Tetragonal BaCu2PBr from first principles

The starting structure is that of BaCu2S2 (I4/mmm), with S replaced by equal parts of P and Br in one ordered arrangement.

How was it computed?
The geometry is from PBE (VASP, 500 eV cutoff) under symmetry constraints. Values from the machine-learned potential PET-OMAD-S follow a separate relaxation.

Computing times, on virtual CPUs of a shared server
Method | k-points | One run
PBE (VASP) | 6×6×6 | 62 s on 1 CPU
PET-OMAD-S | n/a | under 1 s on 1 CPU
One run is the wall time to compute the 5-atom cell from scratch, at fixed geometry with those k-points, plus any analysis of its bands, orbitals and charges, which differs between methods.

A machine-learned potential finds that this structure, once disturbed, distorts and gains at least 15 meV per atom. The formation energy's elemental references include the Br2 molecule and orthorhombic P.

Where are the atoms?
The crystal is tetragonal (I4mm). Its primitive cell in JSON:
{"lattice_angstrom": [[-4.1464, 0.0, 0.0], [0.0, -4.1464, 0.0], [2.0732, 2.0732, 7.2264]], "species": ["P", "Cu", "Cu", "Br", "Ba"], "fractional": [[0.3452, 0.3452, 0.6903], [0.7877, 0.2877, 0.5755], [0.2877, 0.7877, 0.5755], [0.6021, 0.6021, 0.2042], [0.9773, 0.9773, 0.9545]]}

What does the calculation predict?
Property | Method and value
Band gap (eV) | PBE gives 0.17
Formation energy (eV/atom) | PBE gives −0.765, PET-OMAD-S gives −0.769
Volume per atom (Å³) | PBE gives 24.85, PET-OMAD-S gives 22.50
Highest TO phonon at Γ (cm⁻¹) | PBE gives 371, PET-OMAD-S gives 386

What is known of its stability?
At 0 K, PBE finds a vibration that is very soft or unstable.